Computed properties of V2WC2 (Cmc21)

V2WC2 was modelled from Cr3C2 (Cmcm) by replacing 66.7% of the Cr by V in an ordered pattern, then replacing Cr by W.

Method
Structure relaxed by r2SCAN in the program VASP. Relaxed separately: PBEsol (GPAW) and the machine-learned potential SevenNet-l3i5.

Computing times, on virtual CPUs of a shared Intel Xeon server
Method | k-points | One run
r2SCAN (VASP) | 11×11×5 | not given
PBEsol (GPAW) | 11×11×5 | 2.7 min on 8 CPUs
MS-B86bl (VASP) | 11×11×5 | not given
TPSS (VASP) | 11×11×5 | not given
SevenNet-l3i5 | n/a | 1.4 s on 1 CPU
One run is the wall time to compute the 10-atom cell from scratch, at fixed geometry with those k-points, plus any analysis of its bands, orbitals and charges, which differs between methods.

The formation energy's elemental references include diamond-cubic C. Optical values are for the mean permittivity over polarisations, from direct transitions, broadened by 0.1 eV or more, and lack excitons, local fields and phonons. They have a k-mesh of their own (16×16×8), which can leave them a few per cent off. Free electrons have Gaussian fillings of 0.2 eV here, and an assumed damping of 0.1 eV. In tests on known metals, the reflectance of orange or red light was typically 5 points off, but up to 30 in coloured ones such as copper and gold. In tests on known crystals, the index and extinction at 193 nm were typically 0.1 off, and at times 0.6. The density of states is a broadened average over interpolated bands, and can be 20% or more from the value at the Fermi level itself.

Structure
Orthorhombic, Cmc21 (No. 36), with a = 2.978 Å, b = 9.599 Å, c = 7.218 Å
C 4a (0, 0.005, 0.498), 4a (0, 0.264, 0.246)
V 4a (0, 0.093, 0.750), 4a (0, 0.639, 0.432)
W 4a (0, 0.641, 0.074)

Properties
Property | r2SCAN | PBEsol | SevenNet-l3i5
Formation energy (eV/atom) | −0.413 | −0.391 | −0.336
Volume per atom (Å³) | 10.32 | 10.16 | 10.42
Reflectance at 589 nm (%) | 56.5 | 50.6 | n/a
Refractive index at 589 nm | 3.17 | 3.07 | n/a
Extinction coefficient at 193 nm | 2.35 | 2.28 | n/a
Bulk modulus (GPa) | n/a | n/a | 257
Density of states at E_F (states/eV per atom) | 0.53 | 0.55 | n/a

It has no band gap in r2SCAN, and the states at the Fermi level are mainly V d. In VASP, PBEsol gives a reflectance at 589 nm of 55.9% (while in GPAW it gives 50.6%) and an extinction coefficient at 193 nm of 2.50 (while in GPAW it gives 2.28).

Stability
At 0 K, SevenNet-l3i5 finds no imaginary vibration in a supercell of 80 atoms.